Tetragonal PtAg3CuAl3 from first principles

PtAg3CuAl3 was derived from PtNi3CuAl3 (P4mm; itself made from PtNi3Al4 by substitution) by replacing Ni by Ag.

The geometry is from PBE (VASP, 500 eV cutoff) under symmetry constraints. Values from the machine-learned potential PET-OMat-S follow a separate relaxation.

Computing times, on virtual CPUs of a shared server
Method | k-points | One run
PBE (VASP) | 13×13×3 | 3.1 min on 1 CPU
r2SCAN (VASP) | 13×13×3 | 8.5 min on 2 CPUs
PET-OMat-S | n/a | under 1 s on 1 CPU
One run is the wall time to compute the 8-atom cell from scratch, at fixed geometry with those k-points, plus any analysis of its bands, orbitals and charges, which differs between methods.

A machine-learned potential finds that this structure, once disturbed, distorts and gains at least 11 meV per atom. The density of states is a broadened average over interpolated bands, and can be 20% or more from the value at the Fermi level itself.

Property | Method and value
Formation energy (eV/atom) | PBE gives −0.184, PET-OMat-S gives −0.192
Volume per atom (Å³) | PBE gives 15.88, PET-OMat-S gives 15.80
Density of states at E_F (states/eV per atom) | PBE gives 0.28

It has no band gap in PBE. The force field EAM has no result, as it relaxes the crystal to another structure.

At 0 K, PET-OMat-S finds almost no stiffness against one strain.

The crystal is tetragonal (P4mm). Its primitive cell in extended XYZ format, in Å:
8
Lattice="3.1993 0 0 0 3.1993 0 0 0 12.4076" pbc="T T T"
Al 0 0 1.219
Al 0 0 4.597
Al 0 0 7.938
Ag 1.6 1.6 3.022
Ag 1.6 1.6 6.252
Ag 1.6 1.6 9.437
Cu 0 0 10.912
Pt 1.6 1.6 0.05